Relaxed structures from a DFT study of interstitial Al in MoS2 (R3m)

They can include metastable forms and reference structures, such as a clean host or a free molecule. Learned potentials proposed many of the starting structures, and made any amorphous part.

A periodic cell (AlMo16S32, charge +3), relaxed in r2SCAN+rVV10:
49
Lattice="6.3508 -3.6667 -6.1949 0 7.3333 -6.1949 6.3508 3.6667 6.1949" pbc="T T T"
Al 7.94 4.558 -9.219
S 6.31 3.618 -7.771
Mo 4.753 -0.93 -6.165
Mo 3.178 1.812 -6.176
Mo 6.357 1.788 -6.207
Mo 4.747 4.58 -6.215
Mo 7.94 4.56 -6.209
Mo 3.183 7.309 -6.213
Mo 6.326 7.319 -6.214
Mo 9.554 7.318 -6.213
S 6.348 3.648 -4.67
S 9.532 3.648 -4.67
S 7.94 6.396 -4.673
S 6.381 -1.873 -4.629
S 4.769 0.909 -4.625
S 7.94 0.902 -4.64
S 3.194 3.647 -4.632
S 1.591 6.424 -4.639
S 4.769 6.393 -4.648
S 11.112 6.394 -4.647
S 4.743 -0.924 -1.582
S 7.94 -0.892 -1.575
S 1.59 4.538 -1.57
S 3.22 7.285 -1.575
S 3.192 1.825 -1.547
S 6.343 1.845 -1.545
S 9.538 1.844 -1.545
S 12.689 1.825 -1.546
S 4.785 4.541 -1.545
S 11.096 4.54 -1.544
S 7.941 4.564 -1.539
S 6.38 7.303 -1.55
S 9.5 7.303 -1.55
S 7.94 10.043 -1.549
Mo 1.59 2.735 -0.01
Mo 4.777 2.737 0.029
Mo 7.94 2.726 0.021
Mo 3.173 5.454 -0.013
Mo 6.352 5.479 0.018
Mo 4.783 8.247 -0.02
Mo 7.94 8.211 0.022
Mo 6.347 10.976 -0.018
S 3.149 1.792 1.565
S 6.36 1.797 1.565
S 9.521 1.797 1.565
S 4.761 4.576 1.57
S 7.94 4.562 1.579
S 6.336 7.313 1.564
S 4.787 2.742 4.613

A periodic cell (AlMo16S32, charge +1), relaxed in r2SCAN+rVV10:
49
Lattice="6.3508 -3.6667 -6.1949 0 7.3333 -6.1949 6.3508 3.6667 6.1949" pbc="T T T"
Al 7.948 4.583 -9.254
S 6.34 3.657 -7.726
Mo 6.362 1.811 -6.185
Mo 4.742 4.599 -6.189
Mo 9.539 7.338 -6.186
Mo 7.941 4.587 -6.142
S 4.753 0.906 -4.65
S 6.35 -1.836 -4.643
S 7.941 0.908 -4.632
S 3.162 3.664 -4.646
S 6.333 3.659 -4.625
S 9.548 3.659 -4.625
S 1.588 6.411 -4.647
S 4.756 6.422 -4.643
S 7.94 6.438 -4.616
S 11.123 6.422 -4.641
S 4.758 -0.911 -1.562
S 3.175 1.836 -1.571
S 6.359 1.831 -1.57
S 9.523 1.83 -1.568
S 1.589 4.574 -1.567
S 4.761 4.585 -1.565
S 7.94 4.58 -1.571
S 11.121 4.585 -1.563
S 6.35 7.331 -1.577
S 9.531 7.33 -1.577
S 7.94 -0.904 -1.54
S 3.19 7.323 -1.529
Mo 3.168 -0.003 -0.018
Mo 6.341 0.006 0.009
Mo 7.94 2.748 -0.013
Mo 1.59 2.75 -0.009
Mo 4.786 2.752 -0.035
Mo 11.096 2.751 -0.033
Mo 3.168 5.477 0.01
Mo 6.351 5.504 -0.015
Mo 9.529 5.504 -0.015
Mo 7.94 8.231 -0.036
Mo 4.787 8.265 0.006
S 4.777 4.572 1.544
S 7.94 4.586 1.538
S 6.369 7.33 1.549
S 3.181 1.832 1.553
S 6.359 1.841 1.554
S 9.521 1.841 1.555
S 7.939 2.744 4.608
S 4.77 2.755 4.632
S 6.355 5.502 4.624
Mo 6.36 3.663 6.177

A periodic cell (AlMo16S32, charge -1), relaxed in r2SCAN+rVV10:
49
Lattice="6.3508 -3.6667 -6.1949 0 7.3333 -6.1949 6.3508 3.6667 6.1949" pbc="T T T"
Al 7.945 4.598 -9.24
S 6.328 3.657 -7.744
Mo 3.206 1.832 -6.21
Mo 6.321 1.81 -6.186
Mo 4.747 4.606 -6.185
Mo 6.293 7.33 -6.182
Mo 9.587 7.33 -6.185
Mo 7.935 4.577 -6.142
S 1.59 6.432 -4.655
S 6.35 -1.828 -4.637
S 4.748 0.904 -4.619
S 7.941 0.91 -4.649
S 3.164 3.667 -4.641
S 6.329 3.661 -4.617
S 9.549 3.662 -4.621
S 4.753 6.417 -4.597
S 7.941 6.443 -4.634
S 11.127 6.417 -4.598
S 4.759 -0.928 -1.604
S 3.187 1.835 -1.583
S 6.349 1.826 -1.573
S 9.532 1.826 -1.575
S 1.589 4.586 -1.55
S 4.763 4.576 -1.599
S 7.94 4.585 -1.56
S 11.117 4.575 -1.598
S 6.343 7.334 -1.582
S 9.537 7.336 -1.579
S 7.939 -0.9 -1.523
S 3.201 7.324 -1.546
Mo 3.215 -0.004 -0.017
Mo 12.667 -0.005 -0.015
Mo 1.593 2.74 -0.024
Mo 7.943 2.738 -0.02
Mo 4.784 2.758 -0.03
Mo 11.095 2.756 -0.029
Mo 3.21 5.473 0.01
Mo 6.322 5.5 -0.015
Mo 7.937 8.227 -0.037
Mo 4.789 8.271 0.01
S 7.94 4.586 1.525
S 3.183 1.839 1.556
S 6.357 1.846 1.561
S 9.525 1.845 1.561
S 4.781 4.57 1.577
S 6.366 7.333 1.557
S 4.769 2.737 4.591
S 7.94 2.755 4.631
S 6.343 5.503 4.614

A periodic cell (AlMo16S32, atomic moments summing to 0.8 μB), relaxed in r2SCAN+rVV10:
49
Lattice="6.3508 -3.6667 -6.1949 0 7.3333 -6.1949 6.3508 3.6667 6.1949" pbc="T T T"
Al 7.944 4.586 -9.248
S 6.335 3.657 -7.734
Mo 3.19 1.834 -6.21
Mo 6.343 1.81 -6.185
Mo 4.744 4.601 -6.187
Mo 6.322 7.335 -6.184
Mo 9.558 7.335 -6.185
Mo 7.94 4.58 -6.141
S 1.59 6.421 -4.651
S 6.349 -1.832 -4.639
S 4.751 0.907 -4.635
S 7.94 0.908 -4.64
S 3.164 3.665 -4.642
S 6.33 3.66 -4.62
S 9.55 3.66 -4.621
S 4.756 6.422 -4.622
S 7.94 6.439 -4.624
S 11.125 6.422 -4.621
S 4.76 -0.917 -1.582
S 3.181 1.835 -1.578
S 6.354 1.828 -1.572
S 9.527 1.828 -1.571
S 1.589 4.579 -1.559
S 4.761 4.583 -1.581
S 7.94 4.583 -1.566
S 11.119 4.582 -1.58
S 6.346 7.333 -1.579
S 9.534 7.332 -1.579
S 7.94 -0.905 -1.532
S 3.195 7.323 -1.539
Mo 3.189 -0.002 -0.018
Mo 1.59 2.744 -0.017
Mo 7.941 2.743 -0.016
Mo 4.786 2.755 -0.033
Mo 11.095 2.754 -0.031
Mo 3.187 5.476 0.01
Mo 6.339 5.502 -0.015
Mo 7.94 8.229 -0.037
Mo 4.786 8.268 0.008
S 7.94 4.586 1.532
S 3.183 1.835 1.555
S 6.357 1.843 1.558
S 9.523 1.843 1.559
S 4.779 4.573 1.559
S 6.366 7.332 1.553
S 4.768 2.748 4.614
S 7.94 2.748 4.618
S 6.348 5.502 4.618
Mo 6.342 3.664 6.177

A periodic cell (AlMo16S32, charge +2, atomic moments summing to 0.8 μB), relaxed in r2SCAN+rVV10:
49
Lattice="6.3508 -3.6667 -6.1949 0 7.3333 -6.1949 6.3508 3.6667 6.1949" pbc="T T T"
Al 7.941 4.561 -9.224
S 6.32 3.625 -7.752
Mo 6.36 1.788 -6.198
Mo 4.745 4.579 -6.201
Mo 7.94 4.564 -6.18
Mo 3.178 7.31 -6.207
Mo 6.333 7.319 -6.2
Mo 9.547 7.318 -6.199
S 6.345 3.644 -4.651
S 9.536 3.644 -4.651
S 6.365 -1.863 -4.631
S 4.764 0.899 -4.635
S 7.94 0.897 -4.636
S 3.18 3.646 -4.634
S 1.59 6.407 -4.634
S 4.767 6.395 -4.642
S 7.94 6.404 -4.648
S 11.114 6.395 -4.641
S 4.747 -0.927 -1.57
S 7.94 -0.9 -1.562
S 3.183 1.818 -1.555
S 6.351 1.829 -1.556
S 9.531 1.829 -1.554
S 1.59 4.542 -1.57
S 4.775 4.553 -1.554
S 7.941 4.562 -1.55
S 11.105 4.552 -1.553
S 3.21 7.292 -1.556
S 6.367 7.306 -1.56
S 9.513 7.306 -1.56
S 7.94 10.051 -1.561
Mo 1.59 2.733 -0.007
Mo 4.781 2.734 -0.002
Mo 7.94 2.727 0.007
Mo 11.101 2.734 0
Mo 3.17 5.455 -0.003
Mo 6.351 5.481 0.006
Mo 9.53 5.481 0.006
Mo 4.785 8.245 -0.006
Mo 7.94 8.212 -0.004
Mo 6.352 10.976 -0.011
S 3.167 1.804 1.564
S 6.359 1.807 1.563
S 9.521 1.807 1.564
S 4.765 4.565 1.559
S 7.94 4.564 1.562
S 6.35 7.312 1.561
S 4.782 2.739 4.625
S 6.347 5.484 4.641

A periodic cell (AlMo32S64, charge -1), relaxed in r2SCAN+rVV10:
97
Lattice="-12.7017 0 0 -6.3508 -11 0 -6.3508 -3.6667 12.3898" pbc="T T T"
Mo -19.048 -11.001 0.021
Mo -15.878 -11.001 0.023
Mo -12.716 -10.986 0.043
Mo -9.484 -10.986 0.038
Mo -17.467 -8.255 0.019
Mo -11.12 -8.268 0.021
Mo -7.949 -8.267 0.02
Mo -14.289 -8.249 0.022
Mo -15.892 -5.52 0.038
Mo -12.707 -5.495 0.02
Mo -9.523 -5.487 0.02
Mo -6.337 -5.495 0.038
Mo -11.117 -2.751 0.021
Mo -7.947 -2.751 0.038
Mo -14.271 -2.718 0.039
Mo -4.805 -2.796 0.084
S -15.879 -9.169 1.576
S -12.709 -9.162 1.593
S -9.526 -9.166 1.592
S -6.349 -9.17 1.576
S -14.289 -6.42 1.583
S -11.113 -6.421 1.567
S -7.938 -6.427 1.575
S -4.767 -6.434 1.593
S -12.7 -3.669 1.586
S -9.535 -3.667 1.587
S -6.383 -3.685 1.628
S -3.16 -3.674 1.596
S -11.112 -0.919 1.581
S -7.944 -0.917 1.589
S -4.752 -0.918 1.588
S -1.573 -0.912 1.598
S -19.049 -11.002 4.63
S -15.877 -10.999 4.632
S -12.706 -11.006 4.61
S -9.52 -11.007 4.609
S -14.293 -8.252 4.615
S -11.113 -8.253 4.615
S -7.931 -8.252 4.619
S -17.466 -8.249 4.626
S -15.876 -5.499 4.611
S -12.701 -5.498 4.618
S -9.516 -5.496 4.604
S -6.342 -5.495 4.609
S -4.761 -2.75 4.622
S -14.296 -2.743 4.607
S -11.109 -2.742 4.613
S -7.933 -2.745 4.612
Mo -17.464 -10.077 6.184
Mo -14.283 -10.078 6.178
Mo -11.115 -10.102 6.152
Mo -7.948 -10.086 6.175
Mo -15.877 -7.331 6.179
Mo -12.712 -7.34 6.174
Mo -9.525 -7.326 6.167
Mo -6.349 -7.32 6.179
Mo -14.3 -4.566 6.152
Mo -11.1 -4.577 6.167
Mo -7.925 -4.574 6.152
Mo -4.762 -4.586 6.173
Mo -12.71 -1.845 6.176
Mo -9.524 -1.838 6.179
Mo -6.353 -1.832 6.174
Mo -3.172 -1.829 6.176
S -19.058 -11.006 7.731
S -15.873 -11.003 7.737
S -12.697 -11.004 7.734
S -9.534 -11.004 7.733
S -14.297 -8.25 7.736
S -7.936 -8.251 7.726
S -17.468 -8.243 7.741
S -15.873 -5.492 7.731
S -9.532 -5.505 7.749
S -6.348 -5.491 7.735
S -14.3 -2.754 7.734
S -7.931 -2.752 7.732
S -4.763 -2.752 7.729
S -11.112 -2.747 7.735
S -11.114 -8.243 7.754
S -12.689 -5.509 7.753
Al -11.111 -6.417 9.356
S -15.877 -12.84 10.848
S -11.117 -10.098 10.849
S -12.731 -7.348 10.835
S -22.226 -12.838 10.856
S -19.06 -12.841 10.854
S -12.701 -12.838 10.852
S -20.646 -10.085 10.86
S -17.464 -10.088 10.859
S -14.28 -10.089 10.867
S -19.057 -7.328 10.857
S -15.878 -7.329 10.852
S -9.514 -7.339 10.863
S -17.459 -4.585 10.85
S -14.293 -4.58 10.868
S -11.106 -4.585 10.866
S -7.925 -4.577 10.851

A periodic cell (AlMo32S64, atomic moments summing to 0.8 μB), relaxed in r2SCAN+rVV10:
97
Lattice="-12.7017 0 0 -6.3508 -11 0 -6.3508 -3.6667 12.3898" pbc="T T T"
Mo -19.05 -10.998 0.012
Mo -15.88 -10.999 0.014
Mo -12.722 -10.994 0.036
Mo -9.495 -10.995 0.034
Mo -17.466 -8.254 0.012
Mo -11.116 -8.259 0.015
Mo -7.939 -8.256 0.015
Mo -14.29 -8.25 0.016
Mo -15.89 -5.517 0.034
Mo -12.705 -5.496 0.015
Mo -9.525 -5.494 0.014
Mo -6.341 -5.51 0.033
Mo -14.274 -2.725 0.034
Mo -11.115 -2.748 0.015
Mo -7.948 -2.738 0.034
Mo -4.775 -2.768 0.08
S -15.879 -9.169 1.569
S -12.707 -9.162 1.581
S -9.523 -9.164 1.579
S -6.348 -9.17 1.57
S -14.288 -6.421 1.577
S -11.114 -6.419 1.564
S -7.94 -6.424 1.575
S -4.764 -6.432 1.586
S -12.696 -3.667 1.578
S -9.533 -3.666 1.578
S -6.372 -3.68 1.606
S -3.157 -3.675 1.596
S -11.114 -0.915 1.571
S -7.949 -0.912 1.585
S -4.758 -0.905 1.592
S -1.574 -0.911 1.589
S -19.049 -11 4.637
S -15.877 -10.999 4.638
S -12.706 -11.005 4.619
S -9.519 -11.005 4.618
S -17.464 -8.25 4.636
S -14.296 -8.253 4.625
S -11.113 -8.252 4.619
S -7.928 -8.253 4.626
S -15.882 -5.499 4.619
S -12.704 -5.498 4.619
S -9.518 -5.497 4.614
S -6.341 -5.498 4.618
S -14.293 -2.742 4.617
S -11.111 -2.741 4.623
S -7.933 -2.743 4.619
S -4.762 -2.748 4.63
Mo -17.464 -10.081 6.191
Mo -14.285 -10.083 6.186
Mo -11.115 -10.1 6.157
Mo -7.944 -10.085 6.184
Mo -15.878 -7.328 6.186
Mo -12.709 -7.336 6.175
Mo -9.521 -7.332 6.172
Mo -6.349 -7.324 6.186
Mo -14.303 -4.572 6.157
Mo -11.108 -4.579 6.173
Mo -7.925 -4.574 6.156
Mo -4.763 -4.583 6.181
Mo -12.707 -1.84 6.184
Mo -9.523 -1.836 6.186
Mo -6.353 -1.83 6.182
Mo -3.173 -1.83 6.183
S -19.057 -11.005 7.741
S -15.874 -11.003 7.745
S -12.696 -11.004 7.74
S -9.534 -11.003 7.737
S -14.295 -8.251 7.739
S -7.934 -8.252 7.735
S -17.466 -8.245 7.746
S -15.877 -5.491 7.739
S -9.529 -5.503 7.748
S -6.349 -5.491 7.74
S -14.298 -2.755 7.737
S -7.931 -2.752 7.738
S -11.114 -2.747 7.739
S -4.763 -2.75 7.736
S -11.114 -8.245 7.75
S -12.696 -5.505 7.75
Al -11.111 -6.416 9.347
S -22.228 -12.835 10.848
S -12.7 -12.835 10.845
S -11.115 -10.095 10.847
S -17.462 -4.582 10.844
S -7.927 -4.578 10.847
S -19.057 -12.838 10.854
S -15.873 -12.838 10.852
S -20.645 -10.085 10.855
S -17.465 -10.085 10.851
S -14.284 -10.086 10.856
S -19.054 -7.329 10.853
S -15.876 -7.329 10.851
S -12.718 -7.343 10.855
S -9.514 -7.338 10.862
S -14.297 -4.58 10.854
S -11.11 -4.577 10.864

A periodic cell (AlMo32S64, charge +3), relaxed in r2SCAN+rVV10:
97
Lattice="-12.7017 0 0 -6.3508 -11 0 -6.3508 -3.6667 12.3898" pbc="T T T"
S -15.879 -9.169 1.546
S -12.706 -9.174 1.54
S -9.522 -9.174 1.541
S -6.349 -9.169 1.546
S -14.297 -6.418 1.541
S -11.114 -6.418 1.542
S -7.931 -6.418 1.541
S -4.763 -6.422 1.542
S -12.705 -3.661 1.54
S -9.523 -3.661 1.54
S -6.354 -3.669 1.523
S -3.173 -3.669 1.524
S -11.114 -0.916 1.545
S -7.942 -0.916 1.542
S -4.763 -0.915 1.524
S -1.584 -0.916 1.542
S -19.057 -11.004 4.625
S -15.873 -11.004 4.624
S -12.689 -11.007 4.633
S -9.538 -11.007 4.633
S -14.293 -8.254 4.619
S -11.114 -8.266 4.634
S -7.934 -8.253 4.619
S -17.465 -8.246 4.624
S -15.875 -5.488 4.633
S -12.714 -5.494 4.635
S -9.514 -5.494 4.635
S -6.352 -5.488 4.633
S -14.3 -2.76 4.634
S -7.928 -2.759 4.634
S -4.763 -2.752 4.634
S -11.114 -2.747 4.62
Mo -17.464 -10.085 6.176
Mo -14.284 -10.086 6.18
Mo -11.114 -10.099 6.201
Mo -7.943 -10.086 6.18
Mo -15.876 -7.33 6.18
Mo -12.714 -7.342 6.17
Mo -9.514 -7.342 6.17
Mo -6.352 -7.33 6.18
Mo -14.301 -4.578 6.202
Mo -11.114 -4.57 6.171
Mo -7.926 -4.577 6.202
Mo -4.763 -4.583 6.193
Mo -12.705 -1.838 6.18
Mo -9.522 -1.838 6.18
Mo -6.349 -1.835 6.193
Mo -3.176 -1.835 6.193
S -19.053 -11.001 7.732
S -15.877 -11.001 7.732
S -12.709 -11.01 7.744
S -9.519 -11.01 7.744
S -17.465 -8.251 7.732
S -14.298 -8.256 7.734
S -7.93 -8.256 7.734
S -11.114 -8.221 7.748
S -15.888 -5.504 7.744
S -12.675 -5.518 7.749
S -9.553 -5.518 7.75
S -6.34 -5.503 7.744
S -4.763 -2.752 7.75
S -14.293 -2.741 7.744
S -11.114 -2.741 7.734
S -7.934 -2.741 7.744
Al -11.114 -6.418 9.347
S -22.23 -12.835 10.821
S -19.06 -12.823 10.821
S -15.869 -12.823 10.821
S -12.7 -12.835 10.821
S -20.635 -10.097 10.821
S -17.465 -10.084 10.826
S -14.295 -10.097 10.821
S -11.114 -10.112 10.811
S -12.732 -7.352 10.802
S -9.496 -7.352 10.803
S -19.039 -7.333 10.821
S -15.89 -7.333 10.821
S -17.465 -4.582 10.82
S -14.314 -4.571 10.81
S -7.914 -4.57 10.811
S -11.114 -4.55 10.802
Mo -20.643 -11.92 12.377
Mo -17.465 -11.923 12.377
Mo -14.286 -11.92 12.378
Mo -11.114 -11.923 12.376
Mo -19.057 -9.165 12.377
Mo -15.873 -9.165 12.378
Mo -12.693 -9.188 12.365
Mo -9.535 -9.188 12.365
Mo -17.465 -6.414 12.377
Mo -14.301 -6.4 12.364
Mo -11.114 -6.418 12.383
Mo -7.926 -6.4 12.364
Mo -15.882 -3.665 12.375
Mo -12.723 -3.666 12.364
Mo -9.505 -3.666 12.364
Mo -6.346 -3.665 12.375

A periodic cell (AlMo32S64, charge +1), relaxed in r2SCAN+rVV10:
97
Lattice="-12.7017 0 0 -6.3508 -11 0 -6.3508 -3.6667 12.3898" pbc="T T T"
Mo -19.046 -10.995 0.023
Mo -15.884 -10.994 0.023
Mo -12.722 -10.999 0.041
Mo -9.507 -10.999 0.041
Mo -17.464 -8.256 0.022
Mo -11.114 -8.252 0.025
Mo -14.292 -8.25 0.025
Mo -7.936 -8.25 0.025
Mo -15.888 -5.516 0.04
Mo -12.704 -5.497 0.025
Mo -9.524 -5.497 0.025
Mo -6.34 -5.515 0.041
Mo -14.28 -2.731 0.041
Mo -11.114 -2.746 0.026
Mo -7.948 -2.731 0.041
Mo -4.763 -2.748 0.084
S -15.879 -9.166 1.581
S -12.706 -9.162 1.585
S -9.522 -9.161 1.585
S -6.349 -9.166 1.58
S -14.289 -6.42 1.585
S -11.114 -6.415 1.576
S -7.94 -6.42 1.585
S -4.763 -6.431 1.591
S -12.697 -3.664 1.585
S -9.532 -3.664 1.585
S -6.364 -3.673 1.602
S -3.162 -3.673 1.602
S -11.114 -0.913 1.581
S -7.952 -0.907 1.591
S -4.763 -0.9 1.602
S -1.574 -0.907 1.591
S -19.05 -10.998 4.638
S -15.879 -10.998 4.639
S -12.707 -11.006 4.622
S -9.521 -11.006 4.622
S -17.465 -8.253 4.638
S -14.296 -8.254 4.63
S -11.114 -8.253 4.625
S -7.932 -8.254 4.63
S -15.885 -5.501 4.622
S -12.705 -5.498 4.625
S -9.523 -5.497 4.625
S -6.343 -5.5 4.622
S -14.292 -2.742 4.622
S -11.114 -2.742 4.631
S -7.935 -2.742 4.622
S -4.763 -2.749 4.629
Mo -17.465 -10.083 6.194
Mo -14.286 -10.086 6.187
Mo -11.113 -10.103 6.16
Mo -7.942 -10.087 6.187
Mo -15.879 -7.329 6.187
Mo -12.706 -7.335 6.18
Mo -9.521 -7.336 6.18
Mo -6.349 -7.329 6.187
Mo -14.307 -4.572 6.159
Mo -11.114 -4.578 6.18
Mo -7.921 -4.573 6.16
Mo -4.763 -4.582 6.182
Mo -12.707 -1.834 6.187
Mo -9.521 -1.834 6.187
Mo -6.35 -1.834 6.183
Mo -3.176 -1.833 6.182
S -19.057 -11.002 7.746
S -15.873 -11.002 7.745
S -12.696 -11.006 7.737
S -9.532 -11.006 7.738
S -14.296 -8.253 7.739
S -7.932 -8.254 7.739
S -17.465 -8.244 7.745
S -11.114 -8.248 7.747
S -15.879 -5.492 7.737
S -12.7 -5.501 7.748
S -9.528 -5.501 7.748
S -6.348 -5.492 7.737
S -14.298 -2.752 7.738
S -7.93 -2.752 7.738
S -11.114 -2.742 7.739
S -4.763 -2.75 7.738
Al -11.112 -6.415 9.341
S -22.229 -12.832 10.854
S -19.057 -12.834 10.865
S -15.873 -12.834 10.866
S -12.701 -12.832 10.855
S -20.645 -10.084 10.866
S -17.465 -10.082 10.858
S -14.285 -10.084 10.866
S -11.114 -10.096 10.86
S -19.053 -7.327 10.867
S -15.877 -7.327 10.867
S -12.71 -7.336 10.874
S -9.519 -7.336 10.874
S -17.465 -4.581 10.856
S -14.302 -4.574 10.861
S -11.114 -4.573 10.874
S -7.926 -4.574 10.861

A periodic cell (AlMo32S64, charge +2, atomic moments summing to 0.8 μB), relaxed in r2SCAN+rVV10:
97
Lattice="-12.7017 0 0 -6.3508 -11 0 -6.3508 -3.6667 12.3898" pbc="T T T"
Mo -19.048 -10.997 0.002
Mo -15.882 -10.997 0.003
Mo -12.723 -10.998 0.005
Mo -9.506 -10.999 0.005
Mo -17.464 -8.256 0.003
Mo -14.292 -8.252 0.005
Mo -11.114 -8.255 0.004
Mo -7.936 -8.252 0.005
Mo -15.887 -5.52 0.006
Mo -12.706 -5.498 0.004
Mo -9.522 -5.498 0.004
Mo -6.341 -5.519 0.006
Mo -14.278 -2.732 0.005
Mo -11.114 -2.747 0.005
Mo -7.95 -2.733 0.005
Mo -4.763 -2.75 0.035
S -15.879 -9.168 1.562
S -12.706 -9.168 1.561
S -9.523 -9.168 1.561
S -6.349 -9.168 1.561
S -14.293 -6.419 1.561
S -11.114 -6.417 1.556
S -7.935 -6.419 1.561
S -4.763 -6.426 1.565
S -12.701 -3.662 1.561
S -9.527 -3.662 1.561
S -6.358 -3.671 1.56
S -3.168 -3.671 1.56
S -11.114 -0.914 1.562
S -7.947 -0.912 1.565
S -4.763 -0.908 1.56
S -1.58 -0.912 1.565
S -19.053 -11.001 4.634
S -15.876 -11.001 4.634
S -12.699 -11.006 4.63
S -9.529 -11.006 4.63
S -14.293 -8.253 4.628
S -11.114 -8.258 4.633
S -7.934 -8.253 4.628
S -17.464 -8.249 4.634
S -15.88 -5.495 4.63
S -12.708 -5.497 4.633
S -9.52 -5.497 4.633
S -6.348 -5.495 4.63
S -14.295 -2.751 4.63
S -7.932 -2.75 4.63
S -4.763 -2.751 4.635
S -11.114 -2.745 4.629
Mo -17.465 -10.084 6.188
Mo -14.286 -10.086 6.187
Mo -11.114 -10.1 6.182
Mo -7.942 -10.085 6.186
Mo -15.877 -7.331 6.187
Mo -12.71 -7.339 6.179
Mo -9.518 -7.339 6.179
Mo -6.351 -7.331 6.187
Mo -14.303 -4.576 6.182
Mo -11.114 -4.574 6.18
Mo -7.924 -4.576 6.182
Mo -4.763 -4.584 6.19
Mo -12.705 -1.836 6.187
Mo -9.523 -1.835 6.187
Mo -6.35 -1.834 6.19
Mo -3.175 -1.834 6.19
S -19.055 -11.001 7.742
S -15.875 -11.001 7.742
S -12.702 -11.007 7.743
S -9.526 -11.008 7.743
S -14.297 -8.255 7.74
S -7.931 -8.255 7.74
S -17.464 -8.248 7.742
S -15.883 -5.498 7.743
S -6.345 -5.498 7.743
S -4.763 -2.751 7.745
S -14.295 -2.747 7.743
S -11.114 -2.741 7.74
S -7.933 -2.747 7.743
S -11.114 -8.237 7.752
S -12.689 -5.508 7.752
S -9.538 -5.508 7.752
Al -11.114 -6.417 9.351
S -22.23 -12.834 10.836
S -19.059 -12.828 10.841
S -15.871 -12.828 10.841
S -12.7 -12.834 10.836
S -20.64 -10.091 10.841
S -17.465 -10.083 10.84
S -14.29 -10.091 10.841
S -11.114 -10.105 10.834
S -19.045 -7.33 10.841
S -15.884 -7.33 10.841
S -12.724 -7.346 10.837
S -9.504 -7.347 10.837
S -17.465 -4.581 10.836
S -14.308 -4.573 10.834
S -11.114 -4.558 10.837
S -7.92 -4.572 10.833

A periodic cell (AlMo16S32, charge +3), relaxed in HSE06:
49
Lattice="6.3508 -3.6667 -6.1949 0 7.3333 -6.1949 6.3508 3.6667 6.1949" pbc="T T T"
Al 7.94 4.562 -9.221
S 6.318 3.624 -7.759
Mo 4.752 -0.93 -6.165
Mo 3.18 1.812 -6.177
Mo 6.36 1.79 -6.212
Mo 4.749 4.578 -6.215
Mo 7.941 4.562 -6.205
Mo 3.185 7.306 -6.21
Mo 6.33 7.316 -6.215
Mo 9.552 7.316 -6.214
S 7.94 0.902 -4.664
S 6.351 3.648 -4.69
S 9.529 3.648 -4.689
S 4.771 6.392 -4.667
S 7.94 6.397 -4.69
S 11.111 6.392 -4.666
S 6.386 -1.875 -4.644
S 4.773 0.91 -4.647
S 3.196 3.646 -4.649
S 1.59 6.429 -4.648
S 4.743 -0.924 -1.561
S 7.94 -0.896 -1.565
S 1.589 4.537 -1.555
S 3.211 7.291 -1.564
S 3.193 1.823 -1.525
S 6.343 1.844 -1.526
S 9.537 1.843 -1.526
S 12.687 1.823 -1.524
S 4.784 4.542 -1.526
S 11.095 4.541 -1.526
S 7.94 4.564 -1.52
S 6.379 7.305 -1.528
S 9.5 7.305 -1.528
S 7.94 10.043 -1.525
Mo 1.59 2.735 -0.012
Mo 4.779 2.736 0.03
Mo 7.941 2.725 0.019
Mo 3.171 5.457 -0.017
Mo 6.351 5.478 0.018
Mo 4.781 8.245 -0.019
Mo 7.94 8.21 0.028
Mo 6.346 10.973 -0.015
S 6.36 1.796 1.545
S 9.521 1.796 1.546
S 4.757 4.577 1.548
S 6.334 7.312 1.546
S 3.144 1.791 1.551
S 7.94 4.562 1.558
S 4.786 2.742 4.634

A periodic cell (AlMo16S32, charge +2, net moment 1 μB), relaxed in HSE06:
49
Lattice="6.3508 -3.6667 -6.1949 0 7.3333 -6.1949 6.3508 3.6667 6.1949" pbc="T T T"
Al 7.941 4.561 -9.224
S 6.32 3.625 -7.733
S 4.747 6.407 -7.746
Mo 6.36 1.787 -6.198
Mo 4.745 4.578 -6.201
Mo 7.941 4.563 -6.18
Mo 3.178 7.309 -6.207
Mo 6.333 7.318 -6.2
Mo 9.548 7.317 -6.199
S 4.764 0.899 -4.654
S 7.94 0.897 -4.655
S 3.18 3.646 -4.653
S 6.345 3.644 -4.67
S 9.536 3.644 -4.67
S 1.59 6.407 -4.653
S 4.767 6.395 -4.661
S 7.94 6.404 -4.667
S 11.114 6.395 -4.66
S 6.365 -1.863 -4.65
S 1.589 4.543 -1.551
S 4.781 10.073 -1.551
S 7.94 -0.899 -1.543
S 3.183 1.819 -1.536
S 6.351 1.83 -1.536
S 9.53 1.829 -1.535
S 12.697 1.819 -1.535
S 4.775 4.553 -1.535
S 7.94 4.563 -1.531
S 11.105 4.552 -1.534
S 3.209 7.292 -1.537
S 6.367 7.307 -1.541
S 9.513 7.307 -1.541
S 7.939 10.052 -1.542
Mo 1.59 2.732 -0.007
Mo 4.781 2.733 -0.002
Mo 7.941 2.726 0.007
Mo 11.101 2.733 0
Mo 3.171 5.454 -0.003
Mo 6.351 5.48 0.006
Mo 9.53 5.48 0.006
Mo 4.785 8.245 -0.006
Mo 7.94 8.211 -0.004
Mo 6.353 10.975 -0.011
S 3.167 1.804 1.545
S 6.359 1.807 1.544
S 9.521 1.807 1.544
S 4.766 4.565 1.54
S 7.94 4.564 1.543
S 6.35 7.312 1.542
